Monoclinic SiWO5 from first principles

The starting structure is a calculated one from the Alexandria database (agm005741148).

Our DFT code relaxed the cell in HSE06, with our DFT code's soft PAW datasets, plane waves to 420 eV, Gaussian smearing of 0.02 eV, and energies, forces and stresses corrected to twice the k-points along each axis by r2SCAN's change. A copy was also relaxed with r2SCAN (our DFT code) and the machine-learned potential SevenNet-0.

Computing times, on virtual CPUs of a shared AMD EPYC server
Method | k-points | One run
HSE06 (our DFT code) | 4×4×3 | 40 s on 2 CPUs
r2SCAN (our DFT code) | 6×6×4 | 56 s on 1 CPU
r2SCAN+D3(BJ) (our DFT code) | 6×6×4 | 35 s on 1 CPU
SCAN+rVV10 (VASP) | 6×6×4 | not given
B1WC (VASP) | 3×3×2 | not given
SevenNet-0 | n/a | under 1 s on 1 CPU
One run is the wall time to compute the 14-atom cell from scratch, at fixed geometry with those k-points, plus any analysis of its bands, orbitals and charges, which differs between methods. Semilocal runs correct the energies, forces and stresses of HSE06 (our DFT code) and B1WC (VASP) for a coarse k-mesh, and a single run's time leaves them out.

Spin-orbit coupling is left out of the properties listed below, though the crystal holds W.

The crystal is monoclinic (C2/c). Its primitive cell in extended XYZ format, in Å:
14
Lattice="3.6658 -3.8149 0.011 3.6658 3.8149 0.011 -3.5357 0 6.4077" pbc="T T T"
O 1.014 3.333 4.817
O 2.782 -3.333 1.613
O 1.714 -2.003 3.723
O 2.082 2.003 2.707
O 0.314 -2.003 5.911
O 3.482 2.003 0.519
O 2.132 -0.103 5.525
O 1.664 0.103 0.904
O -0.104 -0.103 4.108
O 3.9 0.103 2.321
Si 1.014 -1.022 4.817
Si 2.782 1.022 1.613
W -1.768 0 3.204
W 0 0 0

At 0 K, HSE06 finds it unstable, with imaginary vibration at the zone centre (down to 235i cm⁻¹).

Property | Method and value
Band gap (eV) | HSE06 gives 3.91, r2SCAN gives 2.89
Formation energy (eV/atom) | HSE06 gives −2.395, r2SCAN gives −2.555
Volume per atom (Å³) | HSE06 gives 12.82, r2SCAN gives 12.58, SevenNet-0 gives 13.35
Bulk modulus (GPa) | SevenNet-0 gives 70
Harmonic-mean electron mass (m_e) | r2SCAN gives 1.052

In HSE06 the gap is direct.